Monoclinic La4AgPdSn8 from first principles

This crystal was modelled from La2CuSn4 (Amm2) by replacing 50% of the Cu by Pd in an ordered pattern, then replacing Cu by Ag.

How was it computed?
VASP relaxed the cell in r2SCAN, with PBE PAW potentials (Pd, Ag, Sn_d, La), a 500 eV cutoff, Gaussian smearing of 0.1 eV. That geometry also served for SOGGA (VASP). A copy was also relaxed with PBEsol (VASP) and the machine-learned potential MACE-MPA-0.

Computing times, on virtual CPUs of a shared Intel Xeon server
Method | k-points | One run
r2SCAN (VASP) | 5×5×3 | 13 min on 16 CPUs
PBEsol (VASP) | 5×5×3 | 2.6 min on 12 CPUs
SOGGA (VASP) | 5×5×3 | 8.8 min on 4 CPUs
MACE-MPA-0 | n/a | under 1 s on 1 CPU
One run is the wall time to compute the 14-atom cell from scratch, at fixed geometry with those k-points, plus any analysis of its bands, orbitals and charges, which differs between methods.

SOGGA is a GGA for solids, which keeps the gradient expansion to second order. The density of states is a broadened average over interpolated bands, and can be 20% or more from the value at the Fermi level itself.

Where are the atoms?
The crystal is monoclinic, Cm (No. 8), with a = 9.089 Å, b = 9.025 Å, c = 9.743 Å, β = 103.5°. Its sites are Pd 2a (0.106, 0, 0.428); Ag 2a (0.611, 0, 0.445); Sn 2a (0.817, 0, 0.272), 2a (0.318, 0, 0.272), 2a (0.177, 0, 0.707), 2a (0.682, 0, 0.724), 4b (0.226, 0.246, 0.903), 4b (0.069, 0.251, 0.274); La 2a (0.001, 0, 0.008), 2a (0.502, 0, 0.006), 4b (0.396, 0.250, 0.585).

What does the calculation predict?
Property | r2SCAN | PBEsol | MACE-MPA-0 | SOGGA
Formation energy (eV/atom) | −0.725 | −0.713 | −0.658 | n/a
Volume per atom (Å³) | 27.76 | 26.62 | 27.79 | n/a
Bulk modulus (GPa) | n/a | n/a | 61 | n/a
Density of states within 0.4 eV of E_F (states/eV per atom) | 0.35 | 0.41 | n/a | 0.41

It has no band gap in r2SCAN, and the states at the Fermi level are mainly Sn p and La d.

What is known of its stability?
At 0 K, MACE-MPA-0 finds no imaginary vibration in a supercell of 56 atoms.